Relaxed structures: In4AlAs3Sb2

In In4AlAs3Sb2, one In atom in 12 (site 2 of 4) was replaced by Hf or Pb. All runs used one cell of 30 atoms, in which the atoms and the lattice relaxed.

In4AlAs3Sb2 (P1), relaxed in r2SCAN:
30
Lattice="-1.6777 -4.3706 5.9555 1.6783 -8.7375 -5.9527 11.4302 2.1842 0.0291" pbc="T T T"
As 12.966 -6.554 -5.892
Al 10.693 -6.554 -4.936
Sb 5.853 -8.738 -4.718
In 3.179 -8.739 -3.83
As 10.335 -4.37 -3.679
In 7.856 -8.737 -2.736
In 7.856 -4.367 -2.737
As 2.808 -10.924 -2.367
As 2.808 -6.555 -2.368
In 11.751 -8.739 -1.405
In 11.751 -4.369 -1.406
In 11.751 0 -1.407
Sb 7.351 -10.922 -1.07
Sb 7.351 -6.553 -1.071
Sb 7.351 -2.183 -1.072
In 4.601 -10.923 -0.433
In 4.6 -6.554 -0.434
In 4.6 -2.184 -0.435
As 11.289 -6.555 0.062
As 11.288 -2.186 0.061
Al 9.015 -6.555 1.019
Al 9.015 -2.186 1.018
Sb 4.175 -8.739 1.237
Sb 4.175 -4.369 1.236
In 1.501 -8.74 2.124
In 1.501 -4.371 2.123
As 8.657 -4.371 2.276
As 8.657 -0.002 2.275
In 6.178 -4.368 3.218
As 1.13 -6.556 3.587

In4AlAs3Sb2 (P1), relaxed in PBEsol:
30
Lattice="-1.6725 -4.3499 5.9387 1.6737 -8.6957 -5.9353 11.385 2.1732 0.0258" pbc="T T T"
As 12.92 -6.523 -5.88
Al 10.65 -6.523 -4.92
Sb 5.833 -8.696 -4.702
In 3.168 -8.698 -3.822
As 10.298 -4.35 -3.667
In 7.829 -8.694 -2.732
In 7.829 -4.346 -2.733
As 2.797 -10.873 -2.362
As 2.797 -6.524 -2.363
In 11.706 -8.697 -1.401
In 11.705 -4.349 -1.402
In 11.705 0 -1.403
Sb 7.318 -10.87 -1.069
Sb 7.318 -6.521 -1.07
Sb 7.317 -2.172 -1.071
In 4.582 -10.872 -0.437
In 4.582 -6.523 -0.439
In 4.582 -2.175 -0.44
As 11.247 -6.524 0.057
As 11.247 -2.176 0.056
Al 8.977 -6.525 1.017
Al 8.977 -2.176 1.016
Sb 4.16 -8.698 1.236
Sb 4.16 -4.349 1.235
In 1.495 -8.699 2.116
In 1.495 -4.35 2.115
As 8.625 -4.351 2.271
As 8.625 -0.003 2.27
In 6.156 -4.347 3.204
As 1.124 -6.525 3.574

In4AlAs3Sb2 (P1), relaxed in HSE06:
30
Lattice="-1.6737 -4.376 5.9407 1.6735 -8.7509 -5.9399 11.4087 2.188 0.0315" pbc="T T T"
As 12.945 -6.563 -5.88
Al 10.667 -6.563 -4.928
Sb 5.843 -8.751 -4.711
In 3.178 -8.751 -3.822
As 10.308 -4.375 -3.667
In 7.832 -8.751 -2.722
In 7.832 -4.376 -2.722
As 2.808 -10.939 -2.365
As 2.808 -6.563 -2.365
In 11.731 -8.751 -1.404
In 11.731 -4.376 -1.404
In 11.731 0 -1.405
Sb 7.334 -10.939 -1.073
Sb 7.334 -6.563 -1.074
Sb 7.334 -2.188 -1.074
In 4.591 -10.939 -0.421
In 4.591 -6.563 -0.422
In 4.591 -2.188 -0.422
As 11.271 -6.563 0.06
As 11.271 -2.188 0.06
Al 8.993 -6.563 1.012
Al 8.993 -2.188 1.012
Sb 4.169 -8.751 1.229
Sb 4.17 -4.375 1.229
In 1.504 -8.751 2.119
In 1.504 -4.376 2.118
As 8.635 -4.375 2.274
As 8.635 0 2.274
In 6.159 -4.376 3.219
As 1.135 -6.563 3.576

Hf substituting for In (site 2 of 4) in In4AlAs3Sb2 (P1), 1 in 12, spin-polarized, relaxed in r2SCAN:
30
Lattice="-1.6919 -4.3566 5.987 1.6862 -8.6682 -5.9559 11.4939 2.176 0.0188" pbc="T T T"
Al 10.763 -6.498 -4.957
Sb 5.891 -8.636 -4.732
In 3.199 -8.697 -3.865
As 10.386 -4.328 -3.694
In 7.914 -8.68 -2.751
In 7.906 -4.379 -2.737
As 2.817 -10.835 -2.345
As 2.805 -6.531 -2.345
In 11.813 -8.673 -1.413
In 11.781 -4.34 -1.412
In 11.814 -0.002 -1.42
Sb 7.398 -10.838 -1.055
Sb 7.392 -2.194 -1.065
Sb 7.364 -6.541 -1.016
Hf 4.604 -6.435 -0.479
In 4.64 -10.809 -0.436
In 4.633 -2.178 -0.434
As 11.342 -10.842 0.069
As 11.362 -6.51 0.082
As 11.34 -2.169 0.07
Al 9.086 -6.513 1.033
Al 9.061 -2.174 1.021
Sb 4.214 -8.571 1.233
Sb 4.164 -4.357 1.302
In 1.526 -8.705 2.144
In 1.462 -4.359 2.166
As 8.702 -4.347 2.294
As 8.71 0.008 2.272
In 6.228 -4.369 3.263
As 1.125 -6.54 3.633

Hf substituting for In (site 2 of 4) in In4AlAs3Sb2 (P1), 1 in 12, spin-polarized, relaxed in PBEsol:
30
Lattice="-1.6781 -4.3143 5.9424 1.6877 -8.6291 -5.9401 11.4859 2.149 0.0388" pbc="T T T"
Al 10.759 -6.484 -4.938
Sb 5.895 -8.599 -4.719
In 3.212 -8.639 -3.869
As 10.38 -4.332 -3.665
In 7.92 -8.631 -2.763
In 7.908 -4.346 -2.714
As 2.832 -10.77 -2.357
As 2.813 -6.496 -2.327
In 11.825 -8.636 -1.421
In 11.777 -4.323 -1.398
In 11.806 -0.011 -1.395
Sb 7.405 -10.776 -1.068
Sb 7.363 -6.512 -1.008
Sb 7.381 -2.184 -1.045
In 4.657 -10.736 -0.465
Hf 4.619 -6.44 -0.486
In 4.632 -2.179 -0.427
As 11.352 -10.784 0.059
As 11.363 -6.491 0.077
As 11.339 -2.169 0.081
Al 9.092 -6.48 1.03
Al 9.061 -2.171 1.024
Sb 4.198 -8.537 1.245
Sb 4.173 -4.374 1.279
In 1.505 -8.631 2.124
In 1.475 -4.319 2.136
As 8.706 -4.33 2.29
As 8.713 -0.002 2.271
In 6.234 -4.334 3.234
As 1.136 -6.483 3.611

Hf substituting for In (site 2 of 4) in In4AlAs3Sb2 (P1), 1 in 12, spin-polarized, relaxed in HSE06:
30
Lattice="-1.6939 -4.3529 5.9857 1.6806 -8.6742 -5.9665 11.4821 2.1831 0.0182" pbc="T T T"
Al 10.741 -6.494 -4.97
Sb 5.88 -8.649 -4.745
In 3.191 -8.701 -3.878
As 10.373 -4.324 -3.698
In 7.89 -8.677 -2.758
In 7.9 -4.367 -2.743
As 2.813 -10.838 -2.356
As 2.79 -6.53 -2.37
In 11.796 -8.669 -1.425
In 11.764 -4.335 -1.417
In 11.801 0.002 -1.424
Sb 7.378 -10.835 -1.068
Sb 7.38 -2.189 -1.069
Sb 7.369 -6.53 -1.033
Hf 4.6 -6.44 -0.499
In 4.626 -10.811 -0.438
In 4.629 -2.185 -0.432
As 11.323 -10.84 0.053
As 11.35 -6.505 0.073
As 11.33 -2.163 0.067
Al 9.071 -6.505 1.027
Al 9.044 -2.166 1.017
Sb 4.21 -8.576 1.227
Sb 4.159 -4.365 1.297
In 1.524 -8.694 2.134
In 1.463 -4.357 2.164
As 8.681 -4.339 2.297
As 8.692 0.016 2.277
In 6.209 -4.361 3.264
As 1.123 -6.538 3.631

Pb substituting for In (site 2 of 4) in In4AlAs3Sb2 (P1), 1 in 12, relaxed in r2SCAN:
30
Lattice="-1.6784 -4.3834 5.9712 1.6753 -8.7382 -5.9512 11.5491 2.1896 0.0607" pbc="T T T"
As 13.068 -6.553 -5.869
Al 10.784 -6.554 -4.918
Sb 5.886 -8.733 -4.686
In 3.177 -8.748 -3.844
As 10.424 -4.356 -3.669
In 7.939 -8.757 -2.725
In 7.952 -4.331 -2.721
As 2.719 -6.546 -2.425
As 2.824 -10.926 -2.348
In 11.866 -8.748 -1.373
In 11.81 -4.368 -1.379
In 11.863 -0.001 -1.38
Sb 7.589 -6.545 -1.055
Sb 7.413 -10.922 -1.029
Sb 7.416 -2.178 -1.027
Pb 4.684 -6.582 -0.455
In 4.64 -10.946 -0.418
In 4.643 -2.186 -0.412
As 11.417 -6.554 0.097
As 11.399 -2.185 0.104
Al 9.117 -2.189 1.05
Al 9.163 -6.557 1.085
Sb 4.201 -8.815 1.335
Sb 4.21 -4.337 1.316
In 1.496 -8.726 2.132
In 1.498 -4.387 2.143
As 8.753 -4.374 2.321
As 8.758 -0.006 2.303
In 6.266 -4.383 3.271
As 1.147 -6.563 3.631

Pb substituting for In (site 2 of 4) in In4AlAs3Sb2 (P1), 1 in 12, relaxed in PBEsol:
30
Lattice="-1.677 -4.3742 5.9536 1.6725 -8.7078 -5.9251 11.4821 2.1842 0.0437" pbc="T T T"
As 13.004 -6.528 -5.86
Al 10.726 -6.532 -4.902
Sb 5.86 -8.702 -4.674
In 3.17 -8.724 -3.825
As 10.379 -4.344 -3.657
In 7.895 -8.732 -2.72
In 7.911 -4.317 -2.718
As 2.721 -6.524 -2.415
As 2.807 -10.893 -2.338
In 11.796 -8.723 -1.375
In 11.755 -4.356 -1.375
In 11.795 0.002 -1.389
Sb 7.525 -6.524 -1.067
Sb 7.369 -10.887 -1.031
Sb 7.371 -2.17 -1.037
In 4.615 -10.914 -0.418
Pb 4.649 -6.552 -0.437
In 4.618 -2.174 -0.424
As 11.343 -6.537 0.08
As 11.336 -2.175 0.085
Al 9.06 -2.184 1.037
Al 9.094 -6.54 1.078
Sb 4.174 -8.79 1.325
Sb 4.184 -4.306 1.312
In 1.479 -8.7 2.124
In 1.485 -4.375 2.134
As 8.699 -4.36 2.302
As 8.704 -0.008 2.283
In 6.229 -4.372 3.255
As 1.132 -6.545 3.613

Pb substituting for In (site 2 of 4) in In4AlAs3Sb2 (P1), 1 in 12, relaxed in HSE06:
30
Lattice="-1.6776 -4.3725 5.9596 1.6786 -8.7551 -5.9668 11.5227 2.1872 0.0569" pbc="T T T"
Al 10.761 -6.565 -4.937
Sb 5.879 -8.746 -4.706
In 3.173 -8.76 -3.867
As 10.395 -4.369 -3.683
In 7.925 -8.769 -2.748
In 7.929 -4.348 -2.731
As 2.711 -6.567 -2.45
As 2.821 -10.933 -2.37
In 11.84 -8.75 -1.398
In 11.785 -4.374 -1.403
In 11.839 -0.008 -1.389
Sb 7.397 -10.93 -1.057
Sb 7.59 -6.564 -1.084
Sb 7.396 -2.193 -1.04
Pb 4.68 -6.577 -0.477
In 4.632 -10.944 -0.435
In 4.632 -2.186 -0.4
As 11.368 -10.946 0.061
As 11.408 -6.557 0.078
As 11.383 -2.194 0.092
Al 9.095 -2.193 1.035
Al 9.148 -6.559 1.055
Sb 4.197 -8.813 1.307
Sb 4.201 -4.343 1.309
In 1.503 -8.731 2.118
In 1.501 -4.38 2.142
As 8.724 -4.378 2.308
As 8.735 -0.007 2.294
In 6.24 -4.375 3.268
As 1.151 -6.565 3.616
